Relaxed structures: In5Se6

The amount of Cl in In5Se6 was varied, by putting it in place of one Se atom (site 2 of 2) in cells of 33 and 11 atoms. In each cell the atoms and the lattice relaxed.

In5Se6 (C2/m), relaxed in HISS (our DFT code):
{"group": "C2/m", "cell": {"a": 6.932, "b": 11.989, "c": 7.181, "beta": 109.45}, "sites": [["In", "2a", 0, 0, 0], ["In", "4g", 0, 0.3284, 0], ["In", "4h", 0, 0.1654, 0.5], ["Se", "4i", 0.2444, 0.5, 0.2233], ["Se", "8j", 0.2445, 0.1671, 0.2312]]}

In5Se6 (C2/m), relaxed in LDA (CP2K):
{"group": "C2/m", "cell": {"a": 6.887, "b": 11.917, "c": 6.947, "beta": 109.67}, "sites": [["In", "2a", 0, 0, 0], ["In", "4g", 0, 0.3273, 0], ["In", "4h", 0, 0.1647, 0.5], ["Se", "4i", 0.2476, 0.5, 0.2379], ["Se", "8j", 0.2492, 0.1659, 0.2452]]}

Cl substituting for Se (site 2 of 2) in In5Se6 (C2/m), 5.56% Cl, relaxed in r2SCAN (our DFT code):
33
Lattice="-1.0964 -6.0504 -6.8578 -1.1069 6.0412 -6.8478 9.3783 -0.0137 -6.8738" pbc="T T T"
Se 7.153 -4.049 -15.253
Se 3.611 -2.034 -15.302
Se 7.098 0.024 -15.32
Se 3.638 1.999 -15.325
Se 7.093 3.984 -15.331
Se 0.115 0.022 -15.171
In 8.227 -1.961 -13.834
In 8.224 5.944 -13.787
In 4.777 -3.986 -13.717
In 4.781 -0.011 -13.724
In 4.788 3.956 -13.713
Se 5.967 -2.024 -12.155
Se 2.443 0.015 -12.156
Se 5.929 1.986 -12.127
In 7.009 -4.05 -10.326
In 3.59 -1.994 -10.284
In 3.588 1.984 -10.272
In 7.062 4.029 -10.304
In 0.132 4.076 -10.239
Se 1.241 -2.071 -8.379
Se 4.716 0.005 -8.392
Se 1.252 1.99 -8.427
In 2.491 -4.006 -6.902
In -1.104 2.06 -6.851
In 2.395 -0.001 -6.836
In 2.392 3.951 -6.826
Cl 0.079 -4.065 -5.32
Se 3.558 -2.061 -5.277
Se 0.047 -0.029 -5.316
Se 7.079 -0.01 -5.343
Se 0.044 4.038 -5.263
Se 3.559 1.997 -5.239
In 1.193 2.002 -3.422

Cl substituting for Se (site 2 of 2) in In5Se6 (C2/m), 5.56% Cl, relaxed in PBEsol (our DFT code):
33
Lattice="-1.095 -6.0166 -6.6807 -1.1017 6.0061 -6.6704 9.3294 -0.011 -6.6927" pbc="T T T"
In 5.933 -2.005 -16.708
Se 3.596 -2.019 -14.959
Se 7.067 0.027 -14.973
Se 3.609 1.981 -14.972
Se 7.059 3.961 -14.997
Se 7.106 -4.031 -14.916
Se 0.116 0.026 -14.829
In 8.186 -1.963 -13.469
In 4.749 -3.951 -13.362
In 4.755 -0.011 -13.368
In 4.762 3.918 -13.36
In 8.181 5.916 -13.424
Se 5.933 -2.009 -11.78
Se 2.422 0.008 -11.792
Se 5.9 1.976 -11.755
In 6.971 -4.04 -10.058
In 3.57 -1.98 -10.017
In 3.569 1.963 -10.004
Se 1.238 1.98 -8.264
Se 1.238 -2.055 -8.217
Se 4.696 0 -8.223
In 2.466 -3.971 -6.71
In 2.38 -0.001 -6.662
In -1.099 2.061 -6.673
In 2.379 3.921 -6.652
Se 7.029 -0.012 -5.156
Cl 0.06 -4.029 -5.123
Se 3.535 -2.04 -5.089
Se 0.046 -0.022 -5.118
Se 3.538 1.984 -5.056
Se 0.042 4.022 -5.073
In 1.235 -1.946 -3.303
In 1.187 1.982 -3.332

Cl substituting for Se (site 2 of 2) in In5Se6 (C2/m), 5.56% Cl, relaxed in HISS (our DFT code):
33
Lattice="-1.0791 -5.9951 -7.0006 -1.0965 5.9982 -7.0001 9.2913 -0.0135 -7.0267" pbc="T T T"
In 5.913 -1.977 -17.54
Se 3.57 -2.015 -15.581
Se 7.024 0.042 -15.574
Se 3.615 1.991 -15.591
Se 7.024 3.957 -15.577
Se 7.096 -4.003 -15.514
Se 0.121 0.023 -15.408
In 8.147 -1.928 -14.154
In 8.148 5.902 -14.09
In 4.738 -3.943 -14.025
In 4.74 0.001 -14.016
In 8.201 2.037 -14.016
In 4.745 3.93 -14.005
Se 5.911 -1.996 -12.504
Se 2.442 0.031 -12.477
Se 5.867 1.983 -12.44
In 6.959 -4.001 -10.567
In 3.565 -1.976 -10.51
In 3.555 1.975 -10.496
Se 1.254 1.98 -8.553
Se 1.231 -2.054 -8.486
Se 4.663 0.015 -8.518
In 2.481 -3.972 -7.053
In 2.375 0.004 -6.991
In 2.371 3.915 -6.975
Cl 0.094 -4.033 -5.492
Se 0.048 -0.029 -5.522
Se 7.014 -0.009 -5.538
Se 3.537 -2.053 -5.448
Se 3.535 1.98 -5.425
Se 0.048 3.998 -5.438
In 1.216 -1.95 -3.471
In 1.184 1.985 -3.495

Cl substituting for Se (site 2 of 2) in In5Se6 (C2/m), 5.56% Cl, relaxed in HSE06 (our DFT code):
33
Lattice="-1.085 -6.0294 -7.0046 -1.0986 6.0278 -7.0006 9.3447 -0.0126 -7.0322" pbc="T T T"
In 5.952 -1.997 -17.546
Se 3.597 -2.025 -15.598
Se 7.068 0.037 -15.596
Se 3.636 1.998 -15.614
Se 7.069 3.973 -15.611
Se 7.136 -4.027 -15.54
Se 0.124 0.025 -15.428
In 8.197 -1.948 -14.154
In 8.197 5.927 -14.1
In 4.767 -3.961 -14.029
In 4.77 -0.003 -14.025
In 4.777 3.942 -14.016
Se 5.949 -2.01 -12.489
Se 2.456 0.024 -12.476
Se 5.91 1.989 -12.441
In 6.994 -4.034 -10.571
In 3.585 -1.985 -10.513
In 3.582 1.981 -10.501
Se 1.259 1.99 -8.566
Se 1.238 -2.064 -8.508
Se 4.693 0.01 -8.528
In 2.495 -3.988 -7.056
In 2.391 0.003 -6.992
In -1.093 2.063 -6.996
In 2.389 3.931 -6.976
Cl 0.088 -4.042 -5.479
Se 0.053 -0.028 -5.507
Se 7.056 -0.01 -5.532
Se 3.557 -2.06 -5.44
Se 3.556 1.99 -5.409
Se 0.051 4.02 -5.426
In 1.232 -1.957 -3.469
In 1.191 1.994 -3.497

Cl substituting for Se (site 2 of 2) in In5Se6 (C2/m), 5.56% Cl, relaxed in LDA (CP2K):
33
Lattice="-1.0908 -5.9765 -6.5874 -1.0988 5.9666 -6.5775 9.2643 -0.0119 -6.5937" pbc="T T T"
In 5.886 -1.991 -16.471
Se 3.567 -2.004 -14.767
Se 7.015 0.023 -14.783
Se 3.575 1.97 -14.777
Se 7.009 3.936 -14.806
Se 7.049 -4.004 -14.727
Se 0.11 0.023 -14.649
In 8.126 -1.954 -13.272
In 4.711 -3.924 -13.171
In 4.715 -0.01 -13.179
In 4.723 3.891 -13.17
In 8.123 5.881 -13.228
Se 5.885 -1.997 -11.589
Se 2.396 0.004 -11.602
Se 5.857 1.961 -11.567
In 6.925 -4.01 -9.911
In 3.54 -1.967 -9.876
In 3.54 1.951 -9.865
Se 1.222 1.967 -8.171
Se 1.227 -2.04 -8.123
Se 4.662 -0.002 -8.126
In 2.439 -3.944 -6.607
In 2.359 -0.003 -6.568
In -1.094 2.049 -6.582
In 2.357 3.895 -6.561
Se 6.98 -0.013 -5.055
Cl 0.056 -4.002 -5.025
Se 3.507 -2.024 -4.992
Se 0.043 -0.023 -5.02
Se 3.508 1.971 -4.967
Se 0.039 3.996 -4.98
In 1.226 -1.937 -3.259
In 1.176 1.968 -3.284

Cl substituting for Se (site 2 of 2) in In5Se6 (C2/m), 16.7% Cl, relaxed in r2SCAN (our DFT code):
11
Lattice="3.4671 -6.0052 0.0094 3.4296 5.9836 0.0182 -2.3208 0.0125 7.5547" pbc="T T T"
Se 1.149 -2.013 1.573
Se 4.594 -0.034 1.565
Cl 1.189 1.954 1.554
In 2.267 -3.967 3.786
In 2.264 4.057 3.818
Se 3.401 -2.077 6.059
Se -0.056 0.062 6.053
Se 3.509 1.982 6.067
In 1.079 -1.92 7.503
In 4.529 -0.102 7.54
In 1.211 2.015 7.532

Cl substituting for Se (site 2 of 2) in In5Se6 (C2/m), 16.7% Cl, relaxed in PBEsol (our DFT code):
11
Lattice="3.458 -5.9873 -0.0048 3.4276 5.9697 0.0204 -2.329 0.0217 7.218" pbc="T T T"
Se 1.146 -1.994 1.574
Se 4.582 -0.025 1.56
Cl 1.186 1.952 1.555
In 2.25 -3.975 3.581
In 2.271 4.041 3.67
Se 3.384 -2.057 5.7
Se -0.064 0.079 5.711
Se 3.484 1.987 5.719
In 1.068 -1.912 7.159
In 4.511 -0.082 7.191
In 1.193 2.032 7.199

Cl substituting for Se (site 2 of 2) in In5Se6 (C2/m), 16.7% Cl, relaxed in HISS (our DFT code):
11
Lattice="3.4529 -5.9741 0.0141 3.3981 5.9424 0.016 -2.3032 0.0114 7.6612" pbc="T T T"
Se 1.142 -2.018 1.549
Se 4.576 -0.051 1.539
Cl 1.178 1.945 1.572
In 2.259 -3.947 3.843
In 2.242 4.025 3.813
Se 3.383 -2.08 6.194
Se -0.065 0.071 6.208
Se 3.492 1.969 6.208
In 1.074 -1.904 7.602
In 4.493 -0.118 7.646
In 1.209 1.999 7.633

Cl substituting for Se (site 2 of 2) in In5Se6 (C2/m), 16.7% Cl, relaxed in HSE06 (our DFT code):
11
Lattice="3.465 -6.0035 0.0097 3.4248 5.9802 0.0194 -2.3173 0.0136 7.6655" pbc="T T T"
Se 4.6 -0.04 1.545
Se 1.147 -2.022 1.561
Cl 1.183 1.97 1.577
In 2.263 -3.975 3.834
In 2.271 4.056 3.861
Se 3.398 -2.087 6.175
Se -0.066 0.074 6.194
Se 3.51 1.99 6.191
In 1.077 -1.917 7.611
In 4.517 -0.112 7.643
In 1.217 2.019 7.642

Cl substituting for Se (site 2 of 2) in In5Se6 (C2/m), 16.7% Cl, relaxed in LDA (CP2K) (doubtful: it relaxed to a cell whose proportions differ from the given one's by over 8%):
11
Lattice="3.4569 -5.9874 -0.0155 3.4261 5.9696 0.0097 -2.3501 0.0219 6.8899" pbc="T T T"
Se 4.578 -0.017 1.545
Se 1.15 -1.992 1.569
Cl 1.178 1.951 1.55
In 2.22 -3.99 3.417
In 2.269 4.036 3.488
Se 3.374 -2.054 5.348
Se -0.078 0.086 5.378
Se 3.446 1.98 5.371
In 1.052 -1.923 6.815
In 4.491 -0.073 6.847
In 1.166 2.042 6.866
